Trigonal LiCa3MgB3N6 from first principles

This crystal was derived from LiCa4B3N6 (Im-3m) by replacing 25% of the Ca by Mg in an ordered pattern.

Method
Structure relaxed by r2SCAN in our DFT code. Also run on that structure: LDA (GPAW). Relaxed separately: PBEsol (our DFT code) and the machine-learned potential PET-OMat-S.

Computing times, on virtual CPUs of a shared Intel Xeon (Granite Rapids) server
Method | k-points | One run
r2SCAN (our DFT code) | 5×5×5 | 20 s on 1 CPU
PBEsol (our DFT code) | 5×5×5 | 13 s on 1 CPU
LDA (GPAW) | 5×5×5 | not given
r2SCAN (our DFT code, second run) | 5×5×5 | 17 s on 1 CPU
PET-OMat-S | n/a | under 1 s on 1 CPU
One run is the wall time to compute the 14-atom cell from scratch, at fixed geometry with those k-points, plus any analysis of its bands, orbitals and charges, which differs between methods.

Properties
Property | r2SCAN | PBEsol | PET-OMat-S | LDA
Band gap (eV) | 2.62 | 2.05 | n/a | 2.00
Formation energy (eV/atom) | −1.242 | −1.114 | −1.114 | n/a
Volume per atom (Å³) | 11.98 | 11.80 | 12.25 | n/a
Mean static permittivity | 15.2 | 15.8 | n/a | n/a
Bulk modulus (GPa) | n/a | 95 | 90 | n/a
Harmonic-mean electron mass (m_e) | 0.411 | 0.393 | n/a | 0.398
Harmonic-mean hole mass (m_e) | 0.81 | 0.78 | n/a | 0.80
Long-wavelength refractive index | 2.04 | 2.15 | n/a | n/a
Shear modulus (GPa) | n/a | 49 | 66 | n/a
Debye temperature from elasticity (K) | n/a | 624 | 718 | n/a

In r2SCAN the gap is indirect; the valence edge is mainly N p; the conduction edge is mainly Ca s, Ca d and N s.

Stability
At 0 K, r2SCAN finds no imaginary vibration at the zone centre.

Structure
The crystal is trigonal, R-3m (No. 166, hexagonal axes), with a = 10.019 Å, c = 5.790 Å. Its sites are Li 3a (0, 0, 0); B 9e (0, 1/2, 0); N 18h (0.0991, 0.1982, 0.226); Mg 3b (0, 0, 1/2); Ca 9d (0, 1/2, 1/2). Mg has 6 N at 2.34 Å.